Relaxed structures: InSe

In InSe, every Se atom was replaced by P or S. Each began in the structure of InSe, and the atoms and the lattice relaxed within its symmetry.

InSe (I4/mcm), unstable to distortion according to a learned potential, relaxed in PBEsol (VASP):
{"group": "I4/mcm", "cell": {"a": 7.931, "c": 6.731}, "sites": [["In", "4a", 0, 0, 0.25], ["In", "4b", 0, 0.5, 0.25], ["Se", "8h", 0.1791, 0.3209, 0.5]]}

InP (I4/mcm), unstable to distortion according to a learned potential, relaxed in PBEsol (VASP):
{"group": "I4/mcm", "cell": {"a": 6.885, "c": 6.789}, "sites": [["In", "4a", 0, 0, 0.25], ["In", "4b", 0, 0.5, 0.25], ["P", "8h", 0.2055, 0.2945, 0.5]]}

InS (I4/mcm), held on the lattice of InSe, relaxed in PBEsol (VASP):
{"group": "I4/mcm", "cell": {"a": 7.931, "c": 6.729}, "sites": [["In", "4a", 0, 0, 0.25], ["In", "4b", 0, 0.5, 0.25], ["S", "8h", 0.1658, 0.3342, 0.5]]}
